Relaxed structures: MgTi2O5

In MgTi2O5, one O atom in 30 (next to 1 Mg and 3 Ti) was replaced by P, S or Se. All runs used one cell of 48 atoms, in which the atoms and the lattice relaxed.

P substituting for O (next to 1 Mg and 3 Ti) in MgTi2O5 (Cmcm), 1 in 30, spin-polarized, relaxed in HSE06:
48
Lattice="5.6658 4.9112 0.0089 -5.6658 4.9112 0.0089 0 0.0183 10.0381" pbc="T T T"
P -3.777 3.364 0.374
O 0.118 2.995 0.601
Ti 1.889 3.676 0.646
O -2.007 7.906 0.61
Ti -1.555 3.806 0.835
Ti -0.334 8.717 0.844
O 1.889 5.387 1.115
O -0.304 0.59 1.19
O -1.584 5.502 1.199
O -1.838 2.861 2.547
Mg 0.028 1.935 2.598
O 1.889 2.8 2.592
Mg -1.917 6.847 2.607
Mg 1.889 6.789 2.583
O -0.05 7.772 2.556
O 0.02 0.442 3.928
O 1.889 5.336 3.913
O -1.909 5.353 3.937
Ti -1.896 3.61 4.411
Ti 1.889 3.577 4.378
O 1.889 7.973 4.399
Ti 0.007 8.521 4.42
O -0.008 3.081 4.452
O -1.881 7.992 4.461
O -1.89 1.824 5.626
O 1.889 1.836 5.626
O 0.001 6.736 5.634
Ti -0.007 1.313 5.704
Ti -1.882 6.224 5.712
Ti 1.889 6.196 5.677
O -1.897 4.468 6.182
O 1.889 4.474 6.174
O 0.009 9.379 6.191
O 0.014 2.134 7.49
Mg 1.889 2.942 7.517
O -1.903 7.045 7.499
O 1.889 7.07 7.463
Mg -1.869 3.006 7.566
Mg -0.019 7.917 7.575
O 1.889 4.343 8.929
O -1.745 4.454 9.003
O -0.144 9.365 9.012
O -1.876 1.709 9.208
Ti 1.889 6.19 9.178
O -0.012 6.62 9.217
Ti -0.033 1.316 9.314
Ti -1.856 6.227 9.322
O -3.777 6.559 9.329

P substituting for O (next to 1 Mg and 3 Ti) in MgTi2O5 (Cmcm), 1 in 30, spin-polarized, relaxed in PBEsol:
48
Lattice="5.6737 4.9134 0.009 -5.6737 4.9134 0.009 0 0.0185 10.0239" pbc="T T T"
P -3.783 3.387 0.358
O 0.123 2.982 0.597
O -2.014 7.895 0.606
Ti 1.891 3.682 0.654
Ti -1.558 3.796 0.822
Ti -0.333 8.71 0.831
O 1.891 5.402 1.124
O -0.319 0.587 1.196
O -1.572 5.5 1.205
O -1.848 2.862 2.539
O -0.043 7.775 2.548
Mg 0.028 1.95 2.591
O 1.891 2.808 2.58
Mg 1.891 6.822 2.572
Mg -1.92 6.863 2.6
O 0.024 0.448 3.915
O 1.891 5.347 3.897
O -1.916 5.362 3.924
O -0.008 3.089 4.444
Ti -1.899 3.612 4.409
Ti 1.891 3.585 4.377
O 1.891 7.985 4.397
Ti 0.008 8.526 4.418
O -1.883 8.002 4.453
O -1.893 1.824 5.616
O 1.891 1.834 5.62
O 0.002 6.738 5.625
Ti -0.007 1.317 5.693
Ti -1.885 6.23 5.702
Ti 1.891 6.204 5.664
O -1.897 4.468 6.182
O 1.891 4.472 6.171
O 0.005 9.382 6.191
O 0.009 2.136 7.484
Mg 1.891 2.927 7.506
O -1.9 7.049 7.493
O 1.891 7.075 7.451
Mg -1.877 2.992 7.553
Mg -0.014 7.906 7.562
O 1.891 4.339 8.915
O -1.75 4.447 8.983
O -0.142 9.36 8.992
O -1.885 1.706 9.208
Ti 1.891 6.192 9.177
O -0.006 6.619 9.217
Ti -0.03 1.319 9.314
Ti -1.861 6.233 9.323
O -3.783 6.542 9.308

P substituting for O (next to 1 Mg and 3 Ti) in MgTi2O5 (Cmcm), 1 in 30, spin-polarized, relaxed in r2SCAN:
48
Lattice="5.6893 4.9174 0.0049 -5.6893 4.9174 0.0049 0 0.01 10.0412" pbc="T T T"
P -3.793 3.397 0.395
O 0.126 2.985 0.602
O -2.022 7.902 0.607
Ti 1.896 3.681 0.652
Ti -1.557 3.8 0.818
Ti -0.34 8.717 0.823
O 1.896 5.402 1.126
O -0.333 0.586 1.193
O -1.563 5.503 1.198
O -1.846 2.848 2.541
O -0.051 7.765 2.546
Mg 0.028 1.938 2.591
O 1.896 2.787 2.587
Mg 1.896 6.805 2.582
Mg -1.924 6.855 2.596
O 0.024 0.443 3.919
O 1.896 5.343 3.906
O -1.92 5.361 3.924
O -0.008 3.085 4.446
Ti -1.904 3.608 4.403
Ti 1.896 3.576 4.376
O 1.896 7.983 4.39
Ti 0.007 8.525 4.408
O -1.889 8.002 4.45
O -1.898 1.821 5.633
O 1.896 1.831 5.634
O 0.001 6.738 5.638
Ti -0.006 1.312 5.704
Ti -1.89 6.23 5.709
Ti 1.896 6.202 5.682
O -1.904 4.467 6.186
O 1.896 4.471 6.184
O 0.008 9.385 6.191
O 0.012 2.145 7.495
Mg 1.896 2.935 7.52
O -1.908 7.063 7.5
O 1.896 7.092 7.465
Mg -1.878 2.996 7.558
Mg -0.018 7.914 7.563
O 1.896 4.343 8.93
O -1.739 4.445 8.988
O -0.158 9.363 8.993
O -1.888 1.712 9.214
Ti 1.896 6.202 9.192
O -0.009 6.629 9.219
Ti -0.033 1.311 9.315
Ti -1.863 6.229 9.32
O -3.793 6.543 9.315

S substituting for O (next to 1 Mg and 3 Ti) in MgTi2O5 (Cmcm), 1 in 30, relaxed in HSE06:
48
Lattice="5.6964 4.8718 0.0051 -5.6964 4.8718 0.0051 0 0.0104 9.991" pbc="T T T"
S -3.798 3.38 0.494
O 0.127 2.976 0.616
O -2.025 7.848 0.621
Ti 1.899 3.624 0.658
Ti -1.585 3.692 0.732
Ti -0.313 8.564 0.737
O 1.899 5.334 1.123
O -0.269 0.511 1.154
O -1.63 5.382 1.159
O -1.799 2.804 2.529
Mg 1.899 6.78 2.532
O -0.1 7.676 2.534
Mg 0.037 1.892 2.558
O 1.899 2.756 2.555
Mg -1.936 6.764 2.563
O 0.016 0.428 3.895
O -1.915 5.3 3.901
O 1.899 5.297 3.88
Ti -1.892 3.547 4.349
O 1.899 7.906 4.345
O 0.009 3.048 4.435
Ti 1.899 3.547 4.355
O -1.908 7.92 4.44
Ti -0.006 8.419 4.354
O -1.904 1.805 5.602
O 1.899 1.799 5.627
Ti 1.899 6.153 5.643
O 0.005 6.677 5.607
Ti 0.001 1.288 5.663
Ti -1.9 6.16 5.668
O -1.915 4.421 6.137
O 1.899 4.431 6.138
O 0.016 9.292 6.142
O -0.003 2.112 7.474
Mg 1.899 2.927 7.492
Mg -1.887 2.97 7.514
O -1.896 6.984 7.479
O 1.899 6.986 7.47
Mg -0.012 7.842 7.519
O -1.652 4.447 8.884
O 1.899 4.38 8.882
O -0.246 9.319 8.889
Ti 1.899 6.184 9.235
Ti -0.031 1.299 9.262
O 1.899 1.662 9.294
O -1.891 1.823 9.305
Ti -1.868 6.171 9.267
O -0.008 6.695 9.31

S substituting for O (next to 1 Mg and 3 Ti) in MgTi2O5 (Cmcm), 1 in 30, relaxed in PBEsol:
48
Lattice="5.7036 4.8738 0.0043 -5.7036 4.8738 0.0043 0 0.0088 9.9792" pbc="T T T"
S -3.802 3.418 0.472
O 0.134 2.967 0.616
O -2.035 7.84 0.621
Ti 1.901 3.634 0.658
Ti -1.587 3.679 0.719
Ti -0.314 8.553 0.723
O 1.901 5.352 1.132
O -0.277 0.507 1.157
O -1.624 5.381 1.162
Mg 0.037 1.906 2.55
O -1.813 2.801 2.519
O 1.901 2.762 2.55
Mg 1.901 6.811 2.525
O -0.088 7.674 2.523
Mg -1.938 6.78 2.554
O 0.018 0.431 3.881
O -1.92 5.305 3.886
O 1.901 5.305 3.865
Ti -1.896 3.547 4.348
O 1.901 7.917 4.345
O 0.007 3.055 4.427
Ti 1.901 3.55 4.352
O -1.908 7.929 4.431
Ti -0.005 8.421 4.352
O -1.906 1.801 5.597
O 1.901 1.796 5.619
Ti 1.901 6.156 5.632
O 0.005 6.674 5.601
Ti 0.001 1.29 5.652
Ti -1.902 6.164 5.656
O -1.916 4.418 6.136
O 1.901 4.428 6.14
O 0.015 9.292 6.141
O -0.005 2.11 7.469
Mg 1.901 2.911 7.485
Mg -1.891 2.954 7.503
O -1.896 6.984 7.473
O 1.901 6.988 7.461
Mg -0.01 7.828 7.507
O -1.637 4.441 8.86
O 1.901 4.378 8.868
O -0.264 9.315 8.864
Ti 1.901 6.194 9.237
Ti -0.028 1.294 9.261
O 1.901 1.638 9.28
O -1.897 1.829 9.312
Ti -1.873 6.168 9.265
O -0.004 6.703 9.316

S substituting for O (next to 1 Mg and 3 Ti) in MgTi2O5 (Cmcm), 1 in 30, relaxed in r2SCAN:
48
Lattice="5.7166 4.879 0.0023 -5.7166 4.879 0.0023 0 0.0048 10.0009" pbc="T T T"
S -3.811 3.418 0.506
O 0.132 2.974 0.619
O -2.038 7.853 0.621
Ti 1.906 3.633 0.661
Ti -1.59 3.687 0.725
Ti -0.316 8.566 0.727
O 1.906 5.355 1.131
O -0.288 0.51 1.157
O -1.618 5.389 1.159
O -1.808 2.789 2.527
Mg 1.906 6.8 2.535
O -0.097 7.668 2.529
Mg 0.037 1.896 2.554
O 1.906 2.747 2.554
Mg -1.943 6.775 2.556
O 0.019 0.429 3.889
O -1.925 5.308 3.892
O 1.906 5.306 3.876
Ti -1.899 3.547 4.348
O 1.906 7.919 4.344
O 0.009 3.054 4.432
Ti 1.906 3.549 4.356
O -1.915 7.933 4.435
Ti -0.006 8.426 4.35
O -1.91 1.801 5.613
O 1.906 1.796 5.637
O 0.004 6.68 5.616
Ti 0.001 1.288 5.668
Ti -1.907 6.167 5.671
Ti 1.906 6.161 5.651
O -1.921 4.42 6.146
O 0.016 9.299 6.149
O 1.906 4.43 6.152
O -0.004 2.124 7.483
Mg 1.906 2.921 7.5
Mg -1.894 2.964 7.515
O -1.902 7.003 7.485
O 1.906 7.009 7.476
Mg -0.012 7.843 7.517
O -1.645 4.442 8.877
O 1.906 4.382 8.887
O -0.261 9.321 8.88
Ti 1.906 6.198 9.25
Ti -0.031 1.294 9.27
O 1.906 1.646 9.296
O -1.9 1.827 9.316
Ti -1.875 6.173 9.273
O -0.005 6.706 9.319

Se substituting for O (next to 1 Mg and 3 Ti) in MgTi2O5 (Cmcm), 1 in 30, relaxed in HSE06:
48
Lattice="5.7173 4.883 0.01 -5.7173 4.883 0.01 0 0.0205 10" pbc="T T T"
Se -3.812 3.489 0.433
O 0.151 2.956 0.614
Ti 1.906 3.632 0.649
O -2.057 7.839 0.624
Ti -1.52 3.739 0.785
Ti -0.385 8.622 0.795
O 1.906 5.344 1.115
O -0.355 0.538 1.179
O -1.551 5.421 1.189
O -1.783 2.834 2.543
Mg 1.906 6.788 2.537
Mg 0.046 1.898 2.58
O 1.906 2.762 2.574
Mg -1.952 6.781 2.59
O -0.123 7.717 2.553
O 0.025 0.43 3.909
O -1.93 5.313 3.919
O 1.906 5.307 3.884
O 1.906 7.921 4.347
Ti -1.9 3.555 4.372
Ti 1.906 3.557 4.367
Ti -0.006 8.438 4.382
O 0.011 3.058 4.455
O -1.917 7.941 4.465
O -1.91 1.812 5.599
O 1.906 1.804 5.638
O 0.004 6.695 5.609
Ti 0.001 1.296 5.669
Ti -1.907 6.179 5.679
Ti 1.906 6.169 5.65
O 1.906 4.446 6.148
O -1.923 4.434 6.153
O 0.017 9.317 6.163
O -0.008 2.121 7.476
Mg 1.906 2.921 7.499
Mg -1.893 2.991 7.535
O -1.898 7.004 7.486
O 1.906 7.004 7.459
Mg -0.013 7.874 7.545
O 1.906 4.376 8.888
O -1.598 4.468 8.913
O -0.308 9.351 8.923
Ti 1.906 6.192 9.217
Ti -0.05 1.307 9.255
O -1.906 1.818 9.278
Ti -1.855 6.19 9.265
O -3.812 6.523 9.284
O 0 6.701 9.288

Se substituting for O (next to 1 Mg and 3 Ti) in MgTi2O5 (Cmcm), 1 in 30, relaxed in PBEsol:
48
Lattice="5.7249 4.8812 0.0075 -5.7249 4.8812 0.0075 0 0.0155 9.9823" pbc="T T T"
Se -3.817 3.548 0.407
O 0.167 2.937 0.616
O -2.075 7.818 0.623
Ti 1.908 3.651 0.658
Ti -1.52 3.708 0.759
Ti -0.388 8.59 0.766
O 1.908 5.371 1.13
O -0.368 0.524 1.174
O -1.54 5.405 1.181
O -1.801 2.821 2.524
Mg 1.908 6.823 2.53
O -0.108 7.702 2.532
Mg 0.045 1.902 2.564
O 1.908 2.765 2.567
Mg -1.954 6.784 2.572
O 0.026 0.43 3.89
O -1.934 5.311 3.897
O 1.908 5.309 3.867
O 1.908 7.927 4.342
O 0.007 3.059 4.441
Ti -1.903 3.551 4.364
Ti 1.908 3.554 4.361
O -1.916 7.94 4.448
Ti -0.005 8.432 4.372
O -1.914 1.803 5.592
O 1.908 1.798 5.627
Ti 1.908 6.164 5.635
O 0.005 6.684 5.599
Ti 0 1.297 5.655
Ti -1.908 6.178 5.663
O -1.927 4.426 6.145
O 1.908 4.436 6.147
O 0.018 9.307 6.152
O 1.908 6.999 7.449
O -0.013 2.115 7.466
Mg 1.908 2.903 7.491
Mg -1.896 2.97 7.516
O -1.896 6.996 7.474
Mg -0.012 7.851 7.524
O 1.908 4.375 8.877
O -1.568 4.455 8.874
O -0.34 9.337 8.882
Ti 1.908 6.207 9.222
Ti -0.045 1.294 9.251
O -1.911 1.838 9.297
Ti -1.863 6.175 9.258
O -3.817 6.477 9.25
O 0.003 6.719 9.305

Se substituting for O (next to 1 Mg and 3 Ti) in MgTi2O5 (Cmcm), 1 in 30, relaxed in r2SCAN:
48
Lattice="5.7403 4.8859 0.0037 -5.7403 4.8859 0.0037 0 0.0077 10.0053" pbc="T T T"
Se -3.827 3.539 0.47
O 0.163 2.945 0.616
O -2.077 7.831 0.62
Ti 1.913 3.645 0.656
Ti -1.523 3.721 0.757
Ti -0.391 8.606 0.761
O 1.913 5.367 1.127
O -0.383 0.529 1.174
O -1.531 5.414 1.178
O -1.791 2.809 2.535
Mg 1.913 6.802 2.542
O -0.123 7.695 2.539
Mg 0.046 1.892 2.568
O 1.913 2.747 2.569
Mg -1.959 6.778 2.571
O 0.028 0.426 3.898
O -1.941 5.312 3.901
O 1.913 5.306 3.878
O 1.913 7.924 4.338
O 0.011 3.055 4.448
Ti -1.906 3.546 4.36
Ti 1.913 3.548 4.365
Ti -0.007 8.432 4.364
O -1.925 7.941 4.452
O -1.918 1.801 5.609
O 1.913 1.795 5.646
O 0.005 6.687 5.612
Ti 0.001 1.29 5.669
Ti -1.915 6.176 5.673
Ti 1.913 6.166 5.653
O -1.93 4.426 6.154
O 1.913 4.437 6.16
O 0.017 9.312 6.158
O -0.01 2.127 7.481
Mg 1.913 2.911 7.505
Mg -1.899 2.975 7.525
O -1.903 7.012 7.485
O 1.913 7.02 7.464
Mg -0.014 7.861 7.529
O 1.913 4.377 8.892
O -1.587 4.453 8.891
O -0.326 9.339 8.895
Ti 1.913 6.207 9.233
Ti -0.047 1.295 9.257
O -1.915 1.83 9.297
Ti -1.866 6.181 9.261
O -3.827 6.498 9.266
O 0.002 6.716 9.301
